Te4AsP3I4 (P3m1)

This crystal was derived from TeAsI (P3m1) by replacing 75% of the As by P in an ordered pattern.

Method
r2SCAN+D3(BJ): meta-GGA DFT (our DFT code), gave the structure
HSE06+D3: hybrid DFT (VASP), relaxed for itself
rVV10: plane-wave DFT (our DFT code), relaxed for itself
LDA+SOC: plane-wave DFT (VASP), at the r2SCAN+D3(BJ) geometry

Computing times, on virtual CPUs of a shared AMD EPYC server
Method | k-points | One run
r2SCAN+D3(BJ) (our DFT code) | 4×4×4 | 65 s on 1 CPU
rVV10 (our DFT code) | 4×4×4 | 41 s on 1 CPU
LDA+SOC (VASP) | 4×4×4 | not given
r2SCAN+rVV10 (VASP) | 4×4×4 | not given
SCAN+rVV10 (VASP) | 4×4×4 | not given
HSE06+D3 (VASP) | 2×2×2 | not given
DSH (our DFT code) | 2×2×2 | 67 s on 1 CPU
One run is the wall time to compute the 12-atom cell from scratch, at fixed geometry with those k-points, plus any analysis of its bands, orbitals and charges, which differs between methods. One run of DSH (our DFT code) leaves out the run for its permittivity. Semilocal runs correct the energies, forces and stresses of HSE06+D3 (VASP) for a coarse k-mesh, and a single run's time leaves them out.

The formation energy's elemental references include the I2 molecule and orthorhombic P. HSE06+D3 (VASP): In tests on layered crystals, this functional mostly had a layer's own lattice within 1%, but put the layers 2 to 3% too far apart. The HSE06+D3 k-mesh is coarse, which can put its gap about 0.1 eV off.

Structure
Trigonal, P3m1 (No. 156), with a = 7.921 Å, c = 6.689 Å
P 3d (0.1693, 0.3385, 0.011)
As 1c (2/3, 1/3, 0.983)
Te 1a (0, 0, 0.227), 3d (0.0082, 0.5041, 0.225)
I 3d (0.3303, 0.1652, 0.713), 1b (1/3, 2/3, 0.730)

Properties
Property | Method and value
Band gap (eV) | r2SCAN+D3(BJ) gives 0.97, HSE06+D3 gives 1.27, rVV10 gives 0.75, LDA+SOC gives 0.60
Formation energy (eV/atom) | r2SCAN+D3(BJ) gives −0.099, rVV10 gives −0.172
Volume per atom (Å³) | r2SCAN+D3(BJ) gives 30.29, HSE06+D3 gives 29.89, rVV10 gives 31.23
Bulk modulus (GPa) | rVV10 gives 30
Harmonic-mean hole mass (m_e) | r2SCAN+D3(BJ) gives 0.45, rVV10 gives 0.37
Shear modulus (GPa) | rVV10 gives 17

In r2SCAN+D3(BJ) the gap is indirect; the valence edge is mainly Te p and I p; the conduction edge is mainly P p and Te p.

Stability
At 0 K, r2SCAN+D3(BJ) finds no imaginary vibration at the zone centre.